Computed properties of InAsO4 (P21/c)

InAsO4 was derived from ScSbO4 (P21/c) by replacing Sb by As, then replacing Sc by In.

r2SCAN: meta-GGA DFT (VASP), gave the structure
HSE06: hybrid DFT (VASP), at the r2SCAN geometry
PBEsol: plane-wave DFT (VASP), relaxed for itself
SevenNet-l3i5: machine-learned potential, relaxed for itself

Computing times, on virtual CPUs of a shared Intel Xeon server
Method | k-points | One run
r2SCAN (VASP) | 5×5×5 | 4.4 min on 1 CPU
PBEsol (VASP) | 5×5×5 | 2.6 min on 1 CPU
rSCAN (VASP) | 5×5×5 | 2.4 min on 2 CPUs
TASK (VASP) | 5×5×5 | 21 min on 1 CPU
PBEsol0 (VASP) | 3×3×3 | 2.6 min on 12 CPUs
HSE06 (VASP) | 3×3×3 | 3.1 min on 12 CPUs
SevenNet-l3i5 | n/a | under 1 s on 1 CPU
One run is the wall time to compute the 12-atom cell from scratch, at fixed geometry with those k-points, plus any analysis of its bands, orbitals and charges, which differs between methods.

The crystal is monoclinic (P21/c). Its primitive cell in extended XYZ format, in Å:
12
Lattice="5.471 0 0.1013 0 4.6769 0 -1.8958 0 5.0242" pbc="T T T"
O 0.264 0.695 1.977
O 3.311 3.982 3.148
O 4.259 3.033 0.636
O -0.684 1.644 4.489
O 0.735 3.39 3.502
O 2.841 1.286 1.624
O 1.893 1.052 4.136
O 1.682 3.625 0.989
In 0 0 0
In -0.948 2.338 2.512
As 1.788 0 2.563
As 2.735 2.338 0.051

In has 6 O at 2.11 to 2.22 Å; As has 6 O at 1.77 to 1.91 Å.

Property | r2SCAN | HSE06 | PBEsol | SevenNet-l3i5
Band gap (eV) | 1.26 | 2.43 | 0.54 | n/a
Formation energy (eV/atom) | −1.542 | n/a | −1.430 | −1.300
Volume per atom (Å³) | 10.79 | n/a | 10.90 | 11.26
Bulk modulus (GPa) | 197 | n/a | 183 | 164
Harmonic-mean electron mass (m_e) | 0.230 | n/a | 0.199 | n/a
Harmonic-mean hole mass (m_e) | 1.60 | n/a | 1.63 | n/a

In r2SCAN the gap is direct; the valence edge is mainly O p; the conduction edge is mainly As s, In s and O s. The hybrid PBEsol0 in the program VASP disagrees on the band gap, giving 3.06 eV.

At 0 K, PBEsol finds no imaginary vibration at the zone centre.